Computed properties of AlWMo2N4 (P3m1)

AlWMo2N4 was built from VWMo2N4 (P3m1; itself made from MoN by substitution) by replacing V by Al.

The geometry is from PBE (VASP, 520 eV cutoff) under symmetry constraints. Values from the machine-learned potential MACE-MPA-0 and LAK (VASP) follow a separate relaxation.

Computing times, on virtual CPUs of a shared server
Method | k-points | One run
PBE (VASP) | 14×14×3 | 88 s on 1 CPU
LAK (VASP) | 14×14×3 | 4.5 min on 2 CPUs
MACE-MPA-0 | n/a | under 1 s on 1 CPU
One run is the wall time to compute the 8-atom cell from scratch, at fixed geometry with those k-points, plus any analysis of its bands, orbitals and charges, which differs between methods.

The density of states is a broadened average over interpolated bands, and can be 20% or more from the value at the Fermi level itself.

The crystal is trigonal (P3m1). Its primitive cell in extended XYZ format, in Å:
8
Lattice="1.4318 -2.4799 0 -2.8635 0 0 0 0 -11.1099" pbc="T T T"
N -1.432 -0.827 -7.014
N 0 -1.653 -4.041
N 0 -1.653 -1.25
N -1.432 -0.827 -9.979
Al 0 0 -11.066
Mo 0 0 -8.395
Mo 0 0 -5.566
W 0 0 -2.685

At 0 K, MACE-MPA-0 finds no imaginary vibration in a supercell of 32 atoms.

Formation energy (eV/atom): PBE gives −0.478, MACE-MPA-0 gives −0.511, LAK gives −0.521
Volume per atom (Å³): PBE gives 9.86, MACE-MPA-0 gives 9.67, LAK gives 9.95
Bulk modulus (GPa): MACE-MPA-0 gives 334
Density of states at E_F (states/eV per atom): PBE gives 0.38, LAK gives 0.33

It has no band gap in PBE, and the states at the Fermi level are mainly Mo d. Local-orbital PBE in the program SIESTA disagrees on the formation energy, giving −0.682 eV/atom.